Relaxed structures: Cd2SSe

In Cd2SSe, one S atom in 7 was replaced by Cl or As. All runs used one cell of 28 atoms, in which the atoms and the lattice relaxed.

Cd2SSe (R-3m), relaxed in PBE+D3 (CP2K):
{"group": "R-3m", "cell": {"a": 3.958, "c": 19.371}, "sites": [["Cd", "6c", 0, 0, 0.2472], ["S", "3b", 0, 0, 0.5], ["Se", "3a", 0, 0, 0]]}

Cl substituting for S in Cd2SSe (R-3m), 1 in 7, relaxed in PBEsol (VASP):
{"group": "R-3", "cell": {"a": 10.379, "c": 19.158}, "sites": [["Cd", "6c", 0, 0, 0.2531], ["Cd", "18f", 0.0466, 0.8095, 0.414], ["Cd", "18f", 0.0543, 0.7996, 0.9172], ["Cl", "3a", 0, 0, 0], ["S", "18f", 0.0473, 0.8073, 0.6667], ["Se", "3b", 0, 0, 0.5], ["Se", "18f", 0.0516, 0.8168, 0.1628]]}

Cl substituting for S in Cd2SSe (R-3m), 1 in 7, relaxed in PBE+D3 (CP2K):
{"group": "R-3", "cell": {"a": 10.523, "c": 19.401}, "sites": [["Cd", "6c", 0, 0, 0.2476], ["Cd", "18f", 0.0466, 0.237, 0.9142], ["Cd", "18f", 0.0528, 0.2522, 0.4172], ["Cl", "3b", 0, 0, 0.5], ["S", "18f", 0.048, 0.2407, 0.1669], ["Se", "3a", 0, 0, 0], ["Se", "18f", 0.0509, 0.2349, 0.663]]}

As substituting for S in Cd2SSe (R-3m), 1 in 7, relaxed in PBEsol (VASP):
{"group": "R-3", "cell": {"a": 10.386, "c": 19.069}, "sites": [["As", "3a", 0, 0, 0], ["Cd", "6c", 0, 0, 0.253], ["Cd", "18f", 0.0452, 0.8083, 0.413], ["Cd", "18f", 0.0485, 0.8074, 0.9205], ["S", "18f", 0.0421, 0.8096, 0.666], ["Se", "3b", 0, 0, 0.5], ["Se", "18f", 0.0447, 0.8054, 0.1687]]}

As substituting for S in Cd2SSe (R-3m), 1 in 7, relaxed in PBE+D3 (CP2K):
{"group": "R-3", "cell": {"a": 10.525, "c": 19.303}, "sites": [["As", "3b", 0, 0, 0.5], ["Cd", "6c", 0, 0, 0.2475], ["Cd", "18f", 0.0455, 0.237, 0.9134], ["Cd", "18f", 0.0483, 0.2402, 0.4201], ["S", "18f", 0.0423, 0.2327, 0.1659], ["Se", "3a", 0, 0, 0], ["Se", "18f", 0.0444, 0.2394, 0.6689]]}
